Relaxed structures: HfTiAu2

Biaxial strain was applied to HfTiAu2 in the (001) plane. Positive strain is tensile. The atoms and the rest of the lattice relaxed, so that the only stress is the imposed one.

HfTiAu2 (P4mm), relaxed in optB88-vdW (VASP):
{"group": "P4mm", "cell": {"a": 3.433, "c": 6.205}, "sites": [["Au", "1a", 0, 0, 0.4839], ["Au", "1b", 0.5, 0.5, 0.7548], ["Hf", "1a", 0, 0, 0.9912], ["Ti", "1b", 0.5, 0.5, 0.2729]]}

HfTiAu2 (P4mm), relaxed in optPBE-vdW (VASP):
{"group": "P4mm", "cell": {"a": 3.445, "c": 6.241}, "sites": [["Au", "1a", 0, 0, 0.4841], ["Au", "1b", 0.5, 0.5, 0.7548], ["Hf", "1a", 0, 0, 0.9912], ["Ti", "1b", 0.5, 0.5, 0.2729]]}

HfTiAu2 (P4mm), relaxed in r2SCAN+D3(BJ)-ATM (our DFT code):
{"group": "P4mm", "cell": {"a": 3.406, "c": 6.177}, "sites": [["Au", "1a", 0, 0, 0.4867], ["Au", "1b", 0.5, 0.5, 0.7517], ["Hf", "1a", 0, 0, 0.9898], ["Ti", "1b", 0.5, 0.5, 0.2747]]}

HfTiAu2 (P4mm), relaxed in HSE12 (our DFT code):
{"group": "P4mm", "cell": {"a": 3.389, "c": 6.278}, "sites": [["Au", "1a", 0, 0, 0.4885], ["Au", "1b", 0.5, 0.5, 0.7488], ["Hf", "1a", 0, 0, 0.9912], ["Ti", "1b", 0.5, 0.5, 0.2745]]}

HfTiAu2 (P4mm), relaxed in LDA (SIESTA):
{"group": "P4mm", "cell": {"a": 3.352, "c": 6.102}, "sites": [["Au", "1a", 0, 0, 0.4859], ["Au", "1b", 0.5, 0.5, 0.7526], ["Hf", "1a", 0, 0, 0.9918], ["Ti", "1b", 0.5, 0.5, 0.2727]]}

HfTiAu2 (P4mm), -0.75% biaxial strain in the (001) plane, relaxed in r2SCAN (our DFT code):
{"group": "P4mm", "cell": {"a": 3.389, "c": 6.252}, "sites": [["Au", "1a", 0, 0, 0.4861], ["Au", "1b", 0.5, 0.5, 0.7517], ["Hf", "1a", 0, 0, 0.9906], ["Ti", "1b", 0.5, 0.5, 0.2746]]}

HfTiAu2 (P4mm), -0.75% biaxial strain in the (001) plane, relaxed in PBEsol (our DFT code):
{"group": "P4mm", "cell": {"a": 3.366, "c": 6.188}, "sites": [["Au", "1a", 0, 0, 0.4866], ["Au", "1b", 0.5, 0.5, 0.7506], ["Hf", "1a", 0, 0, 0.9914], ["Ti", "1b", 0.5, 0.5, 0.2743]]}

HfTiAu2 (P4mm), -0.75% biaxial strain in the (001) plane, relaxed in r2SCAN+D3(BJ)-ATM (our DFT code):
{"group": "P4mm", "cell": {"a": 3.381, "c": 6.232}, "sites": [["Au", "1a", 0, 0, 0.4864], ["Au", "1b", 0.5, 0.5, 0.7514], ["Hf", "1a", 0, 0, 0.9907], ["Ti", "1b", 0.5, 0.5, 0.2744]]}

HfTiAu2 (P4mm), -0.75% biaxial strain in the (001) plane, relaxed in HSE12 (our DFT code):
{"group": "P4mm", "cell": {"a": 3.363, "c": 6.33}, "sites": [["Au", "1a", 0, 0, 0.4881], ["Au", "1b", 0.5, 0.5, 0.7486], ["Hf", "1a", 0, 0, 0.9919], ["Ti", "1b", 0.5, 0.5, 0.2742]]}

HfTiAu2 (P4mm), -0.75% biaxial strain in the (001) plane, relaxed in LDA (SIESTA):
{"group": "P4mm", "cell": {"a": 3.327, "c": 6.158}, "sites": [["Au", "1a", 0, 0, 0.4856], ["Au", "1b", 0.5, 0.5, 0.7523], ["Hf", "1a", 0, 0, 0.9927], ["Ti", "1b", 0.5, 0.5, 0.2723]]}

HfTiAu2 (P4mm), -1.5% biaxial strain in the (001) plane, relaxed in r2SCAN (our DFT code):
{"group": "P4mm", "cell": {"a": 3.363, "c": 6.312}, "sites": [["Au", "1a", 0, 0, 0.4858], ["Au", "1b", 0.5, 0.5, 0.7514], ["Hf", "1a", 0, 0, 0.9916], ["Ti", "1b", 0.5, 0.5, 0.2742]]}

HfTiAu2 (P4mm), -1.5% biaxial strain in the (001) plane, relaxed in PBEsol (our DFT code):
{"group": "P4mm", "cell": {"a": 3.341, "c": 6.246}, "sites": [["Au", "1a", 0, 0, 0.4863], ["Au", "1b", 0.5, 0.5, 0.7503], ["Hf", "1a", 0, 0, 0.9924], ["Ti", "1b", 0.5, 0.5, 0.274]]}

HfTiAu2 (P4mm), -1.5% biaxial strain in the (001) plane, relaxed in r2SCAN+D3(BJ)-ATM (our DFT code):
{"group": "P4mm", "cell": {"a": 3.355, "c": 6.291}, "sites": [["Au", "1a", 0, 0, 0.486], ["Au", "1b", 0.5, 0.5, 0.7511], ["Hf", "1a", 0, 0, 0.9917], ["Ti", "1b", 0.5, 0.5, 0.2741]]}

HfTiAu2 (P4mm), -1.5% biaxial strain in the (001) plane, relaxed in HSE12 (our DFT code):
{"group": "P4mm", "cell": {"a": 3.338, "c": 6.387}, "sites": [["Au", "1a", 0, 0, 0.4877], ["Au", "1b", 0.5, 0.5, 0.7485], ["Hf", "1a", 0, 0, 0.9928], ["Ti", "1b", 0.5, 0.5, 0.2739]]}

HfTiAu2 (P4mm), -1.5% biaxial strain in the (001) plane, relaxed in LDA (SIESTA):
{"group": "P4mm", "cell": {"a": 3.302, "c": 6.218}, "sites": [["Au", "1a", 0, 0, 0.4852], ["Au", "1b", 0.5, 0.5, 0.7521], ["Hf", "1a", 0, 0, 0.9937], ["Ti", "1b", 0.5, 0.5, 0.2719]]}

HfTiAu2 (P4mm), -2.25% biaxial strain in the (001) plane, relaxed in r2SCAN (our DFT code):
{"group": "P4mm", "cell": {"a": 3.338, "c": 6.378}, "sites": [["Au", "1a", 0, 0, 0.4854], ["Au", "1b", 0.5, 0.5, 0.7512], ["Hf", "1a", 0, 0, 0.9926], ["Ti", "1b", 0.5, 0.5, 0.2737]]}

HfTiAu2 (P4mm), -2.25% biaxial strain in the (001) plane, relaxed in PBEsol (our DFT code):
{"group": "P4mm", "cell": {"a": 3.315, "c": 6.311}, "sites": [["Au", "1a", 0, 0, 0.4859], ["Au", "1b", 0.5, 0.5, 0.75], ["Hf", "1a", 0, 0, 0.9935], ["Ti", "1b", 0.5, 0.5, 0.2736]]}

HfTiAu2 (P4mm), -2.25% biaxial strain in the (001) plane, relaxed in optB88-vdW (VASP):
{"group": "P4mm", "cell": {"a": 3.356, "c": 6.395}, "sites": [["Au", "1a", 0, 0, 0.483], ["Au", "1b", 0.5, 0.5, 0.7538], ["Hf", "1a", 0, 0, 0.9944], ["Ti", "1b", 0.5, 0.5, 0.2717]]}

HfTiAu2 (P4mm), -2.25% biaxial strain in the (001) plane, relaxed in optPBE-vdW (VASP):
{"group": "P4mm", "cell": {"a": 3.368, "c": 6.43}, "sites": [["Au", "1a", 0, 0, 0.4832], ["Au", "1b", 0.5, 0.5, 0.7538], ["Hf", "1a", 0, 0, 0.9943], ["Ti", "1b", 0.5, 0.5, 0.2716]]}

HfTiAu2 (P4mm), -2.25% biaxial strain in the (001) plane, relaxed in r2SCAN+D3(BJ)-ATM (our DFT code):
{"group": "P4mm", "cell": {"a": 3.329, "c": 6.357}, "sites": [["Au", "1a", 0, 0, 0.4856], ["Au", "1b", 0.5, 0.5, 0.7509], ["Hf", "1a", 0, 0, 0.9927], ["Ti", "1b", 0.5, 0.5, 0.2736]]}

HfTiAu2 (P4mm), -2.25% biaxial strain in the (001) plane, relaxed in HSE12 (our DFT code):
{"group": "P4mm", "cell": {"a": 3.312, "c": 6.45}, "sites": [["Au", "1a", 0, 0, 0.4873], ["Au", "1b", 0.5, 0.5, 0.7484], ["Hf", "1a", 0, 0, 0.9938], ["Ti", "1b", 0.5, 0.5, 0.2734]]}

HfTiAu2 (P4mm), -2.25% biaxial strain in the (001) plane, relaxed in HSE06 (our DFT code):
{"group": "P4mm", "cell": {"a": 3.32, "c": 6.436}, "sites": [["Au", "1a", 0, 0, 0.4868], ["Au", "1b", 0.5, 0.5, 0.749], ["Hf", "1a", 0, 0, 0.9936], ["Ti", "1b", 0.5, 0.5, 0.2736]]}

HfTiAu2 (P4mm), -2.25% biaxial strain in the (001) plane, relaxed in LDA (SIESTA):
{"group": "P4mm", "cell": {"a": 3.277, "c": 6.287}, "sites": [["Au", "1a", 0, 0, 0.4849], ["Au", "1b", 0.5, 0.5, 0.7518], ["Hf", "1a", 0, 0, 0.9948], ["Ti", "1b", 0.5, 0.5, 0.2715]]}

HfTiAu2 (P4mm), -2.25% biaxial strain in the (001) plane, other dimensions held, relaxed in r2SCAN (our DFT code):
{"group": "P4mm", "cell": {"a": 3.338, "c": 6.198}, "sites": [["Au", "1a", 0, 0, 0.4864], ["Au", "1b", 0.5, 0.5, 0.7507], ["Hf", "1a", 0, 0, 0.9921], ["Ti", "1b", 0.5, 0.5, 0.2736]]}

HfTiAu2 (P4mm), -2.25% biaxial strain in the (001) plane, other dimensions held, relaxed in PBEsol (our DFT code):
{"group": "P4mm", "cell": {"a": 3.315, "c": 6.135}, "sites": [["Au", "1a", 0, 0, 0.4868], ["Au", "1b", 0.5, 0.5, 0.7499], ["Hf", "1a", 0, 0, 0.993], ["Ti", "1b", 0.5, 0.5, 0.2732]]}

HfTiAu2 (P4mm), -2.25% biaxial strain in the (001) plane, other dimensions held, relaxed in r2SCAN+D3(BJ)-ATM (our DFT code):
{"group": "P4mm", "cell": {"a": 3.329, "c": 6.177}, "sites": [["Au", "1a", 0, 0, 0.4866], ["Au", "1b", 0.5, 0.5, 0.7506], ["Hf", "1a", 0, 0, 0.9922], ["Ti", "1b", 0.5, 0.5, 0.2735]]}

HfTiAu2 (P4mm), -2.25% biaxial strain in the (001) plane, other dimensions held, relaxed in HSE12 (our DFT code):
{"group": "P4mm", "cell": {"a": 3.312, "c": 6.278}, "sites": [["Au", "1a", 0, 0, 0.4882], ["Au", "1b", 0.5, 0.5, 0.7481], ["Hf", "1a", 0, 0, 0.9931], ["Ti", "1b", 0.5, 0.5, 0.2736]]}

HfTiAu2 (P4mm), -2.25% biaxial strain in the (001) plane, other dimensions held, relaxed in LDA (SIESTA):
{"group": "P4mm", "cell": {"a": 3.277, "c": 6.102}, "sites": [["Au", "1a", 0, 0, 0.4857], ["Au", "1b", 0.5, 0.5, 0.7517], ["Hf", "1a", 0, 0, 0.9943], ["Ti", "1b", 0.5, 0.5, 0.2713]]}
